LuDyO4 (Cm)

This crystal was derived from LuYO4 (Cm) by replacing Y by Dy.

Method
Our DFT code relaxed the cell in PBEsol, with our DFT code's soft PAW datasets, plane waves to 420 eV, Gaussian smearing of 0.1 eV. That geometry also served for TM (VASP). A copy was also relaxed with the machine-learned potential SevenNet-0 and r2SCAN (VASP).

Computing times, on virtual CPUs of a shared AMD EPYC server
Method | k-points | One run
PBEsol (our DFT code) | 11×11×6 | 87 s on 8 CPUs
r2SCAN (VASP) | 11×11×6 | not given
TM (VASP) | 11×11×6 | not given
HSE06 (our DFT code) | 10×10×6 | 53 min on 8 CPUs
HSE12s (VASP) | 6×6×3 | not given
SevenNet-0 | n/a | under 1 s on 1 CPU
One run is the wall time to compute the 6-atom cell from scratch, at fixed geometry with those k-points, plus any analysis of its bands, orbitals and charges, which differs between methods.

PBEsol: Without U the 4f levels lie too near the Fermi level. r2SCAN: Without U the 4f levels lie too near the Fermi level. TM: Without U the 4f levels lie too near the Fermi level. TM is Tao and Mo's meta-GGA, which comes from an expansion of the density matrix. TM typically makes a semiconductor's gap 1.0 eV too narrow. The density of states is a broadened average over interpolated bands, and can be 20% or more from the value at the Fermi level itself. The spins were started parallel, and another order may lie lower.

Structure
Monoclinic, Cm (No. 8), with a = 6.752 Å, b = 3.630 Å, c = 6.067 Å, β = 95.8°
O 2a (0.034, 0, 0.369), 2a (0.326, 0, 0.076), 2a (0.587, 0, 0.785), 2a (0.775, 0, 0.682)
Dy 2a (0.362, 0, 0.457)
Lu 2a (0.000, 0, 0.000)

Stability
At 0 K, SevenNet-0 finds no imaginary vibration in a supercell of 48 atoms.

Properties
Property | PBEsol | SevenNet-0 | r2SCAN | TM
Band gap (eV) | 0.00 | n/a | 1.42 | 0.70
Formation energy (eV/atom) | −2.957 | −2.990 | −3.217 | n/a
Spin moment per atom (μB) | 0.83 | n/a | 0.83 | 0.83
Volume per atom (Å³) | 12.33 | 12.54 | 12.61 | n/a
Bulk modulus (GPa) | n/a | 129 | n/a | n/a
Density of states at E_F (states/eV per atom) | 1.11 | n/a | n/a | n/a

It has no band gap in PBEsol, and the states at the Fermi level are mainly Dy f.